Relaxed structures: YNiSi3

In YNiSi3, every Si atom was replaced by Ga, Ge or Pb. Each began in the structure of YNiSi3, and the atoms and the lattice relaxed within its symmetry.

YNiSi3 (Cmmm), relaxed in LAK (VASP):
{"group": "Cmmm", "cell": {"a": 3.929, "b": 21.082, "c": 3.981}, "sites": [["Ni", "4i", 0, 0.11, 0], ["Si", "4i", 0, 0.2179, 0], ["Si", "4i", 0, 0.4445, 0], ["Si", "4j", 0, 0.0555, 0.5], ["Y", "4j", 0, 0.3318, 0.5]]}

YNiGa3 (Cmmm), relaxed in LAK (VASP):
{"group": "Cmmm", "cell": {"a": 4.153, "b": 23.468, "c": 3.851}, "sites": [["Ga", "4i", 0, 0.22, 0], ["Ga", "4i", 0, 0.4445, 0], ["Ga", "4j", 0, 0.0544, 0.5], ["Ni", "4i", 0, 0.1174, 0], ["Y", "4j", 0, 0.3341, 0.5]]}

YNiGe3 (Cmmm), relaxed in PBEsol (VASP):
{"group": "Cmmm", "cell": {"a": 4.037, "b": 21.465, "c": 4.045}, "sites": [["Ge", "4i", 0, 0.2162, 0], ["Ge", "4i", 0, 0.4427, 0], ["Ge", "4j", 0, 0.0573, 0.5], ["Ni", "4i", 0, 0.1107, 0], ["Y", "4j", 0, 0.3313, 0.5]]}

YNiGe3 (Cmmm), relaxed in LAK (VASP):
{"group": "Cmmm", "cell": {"a": 4.118, "b": 21.784, "c": 4.141}, "sites": [["Ge", "4i", 0, 0.2162, 0], ["Ge", "4i", 0, 0.4425, 0], ["Ge", "4j", 0, 0.0575, 0.5], ["Ni", "4i", 0, 0.1103, 0], ["Y", "4j", 0, 0.3313, 0.5]]}

YNiPb3 (Cmmm), unstable to distortion according to a learned potential, relaxed in LAK (VASP):
{"group": "Cmmm", "cell": {"a": 4.803, "b": 24.935, "c": 4.651}, "sites": [["Ni", "4i", 0, 0.1125, 0], ["Pb", "4i", 0, 0.2125, 0], ["Pb", "4i", 0, 0.4346, 0], ["Pb", "4j", 0, 0.064, 0.5], ["Y", "4j", 0, 0.3265, 0.5]]}

YNiGe3 (Cmmm), held on the lattice of YNiSi3, relaxed in PBEsol (VASP):
{"group": "Cmmm", "cell": {"a": 3.895, "b": 20.896, "c": 3.921}, "sites": [["Ge", "4i", 0, 0.217, 0], ["Ge", "4i", 0, 0.4431, 0], ["Ge", "4j", 0, 0.057, 0.5], ["Ni", "4i", 0, 0.1117, 0], ["Y", "4j", 0, 0.3311, 0.5]]}

YNiGe3 (Cmmm), held on the lattice of YNiSi3, relaxed in LAK (VASP):
{"group": "Cmmm", "cell": {"a": 3.929, "b": 21.083, "c": 3.981}, "sites": [["Ge", "4i", 0, 0.2168, 0], ["Ge", "4i", 0, 0.4431, 0], ["Ge", "4j", 0, 0.0571, 0.5], ["Ni", "4i", 0, 0.1114, 0], ["Y", "4j", 0, 0.331, 0.5]]}
